Sc2TiNb3Mo3Ga3 (Cmm2)

This crystal was derived from TiNbMoGa (P4mm) by replacing 66.7% of the Ti by Sc in an ordered pattern.

The geometry is from r2SCAN (our DFT code, 500 eV cutoff) under symmetry constraints. Single-point runs followed with LDA (GPAW). Values from PBEsol (our DFT code) and the machine-learned potential PET-OMAD-S follow a separate relaxation.

Computing times, on virtual CPUs of a shared AMD EPYC server
Method | k-points | One run
r2SCAN (our DFT code) | 7×5×7 | 2.6 min on 1 CPU
PBEsol (our DFT code) | 7×5×7 | 76 s on 1 CPU
LDA (GPAW) | 7×5×7 | not given
PET-OMAD-S | n/a | under 1 s on 1 CPU
One run is the wall time to compute the 12-atom cell from scratch, at fixed geometry with those k-points, plus any analysis of its bands, orbitals and charges, which differs between methods.

The density of states is a broadened average over interpolated bands, and can be 20% or more from the value at the Fermi level itself.

Property | r2SCAN | PBEsol | PET-OMAD-S | LDA
Formation energy (eV/atom) | −0.310 | −0.293 | −0.294 | n/a
Volume per atom (Å³) | 17.02 | 16.56 | 16.59 | n/a
Bulk modulus (GPa) | n/a | 147 | 135 | n/a
Density of states within 0.4 eV of E_F (states/eV per atom) | 0.60 | 0.64 | n/a | 0.66
Shear modulus (GPa) | n/a | 57 | 59 | n/a
Debye temperature from elasticity (K) | n/a | 357 | 362 | n/a

It has no band gap in r2SCAN, and the states at the Fermi level are mainly Nb d and Mo d.

At 0 K, r2SCAN finds no imaginary vibration at the zone centre. Its r2SCAN energy of mixing from TiNbMoGa and ScNbMoGa in the P4mm structure is +8 meV/atom.

data_Sc2TiNb3Mo3Ga3
_symmetry_space_group_name_H-M 'Cmm2'
_symmetry_Int_Tables_number 35
_cell_length_a 4.709
_cell_length_b 14.097
_cell_length_c 6.152
_cell_angle_alpha 90
_cell_angle_beta 90
_cell_angle_gamma 90
loop_
_atom_site_label
_atom_site_fract_x
_atom_site_fract_y
_atom_site_fract_z
Sc1 0 0.166 0.9935
Ti1 0 0.5 0.0078
Ga1 0 0.3366 0.7387
Ga2 0 0 0.7412
Nb1 0 0.1676 0.4828
Nb2 0 0.5 0.487
Mo1 0 0.3361 0.2582
Mo2 0 0 0.2546